Triclinic Ga7N3Sb3As from first principles

This crystal was derived from Ga7N3As4 (R3; itself made from GaAs by substitution) by replacing 75% of the As by Sb in an ordered pattern.

The geometry is from HSE06 (VASP, 520 eV cutoff). Values from r2SCAN (VASP) and the machine-learned potential PET-OMAD-S follow a separate relaxation.

Computing times, on virtual CPUs of a shared Intel Xeon server
Method | k-points | One run
HSE06 (VASP) | 2×2×2 | 8.7 min on 16 CPUs
r2SCAN (VASP) | 6×6×6 | 4.2 min on 16 CPUs
PET-OMAD-S | n/a | under 1 s on 1 CPU
One run is the wall time to compute the 14-atom cell from scratch, at fixed geometry with those k-points, plus any analysis of its bands, orbitals and charges, which differs between methods. Semilocal runs correct the energies, forces and stresses of HSE06 (VASP) for a coarse k-mesh, and a single run's time leaves them out.

Spin-orbit coupling is left out of the properties listed below, though the crystal holds Sb. The HSE06 k-mesh is coarse, which can put its gap about 0.1 eV off.

The crystal is triclinic, P1 (No. 1), with a = 6.494 Å, b = 6.506 Å, c = 6.540 Å, α = 99.4°, β = 99.3°, γ = 99.2°. Its sites are N (0.193, 0.448, 0.603), (0.452, 0.618, 0.199), (0.608, 0.192, 0.445); Ga (0.980, 0.973, 0.003), (0.200, 0.583, 0.343), (0.331, 0.193, 0.558), (0.380, 0.632, 0.883), (0.569, 0.346, 0.202), (0.649, 0.887, 0.381), (0.884, 0.379, 0.630); Sb (0.712, 0.709, 0.711), (0.907, 0.349, 0.038), (0.345, 0.037, 0.902); As (0.040, 0.904, 0.353).

Property | Method and value
Band gap (eV) | HSE06 gives 0.59, r2SCAN gives 0.17
Formation energy (eV/atom) | HSE06 gives −0.096, r2SCAN gives −0.126, PET-OMAD-S gives −0.085
Volume per atom (Å³) | HSE06 gives 18.86, r2SCAN gives 18.98, PET-OMAD-S gives 18.67
Bulk modulus (GPa) | PET-OMAD-S gives 85

In HSE06 the gap is indirect; the conduction edge is mainly Ga s and Sb s.

At 0 K, PET-OMAD-S finds no imaginary vibration at the zone centre. Its HSE06 energy of mixing from Ga7N3As4 and Ga7N3Sb4 in the R3 structure is +13 meV/atom.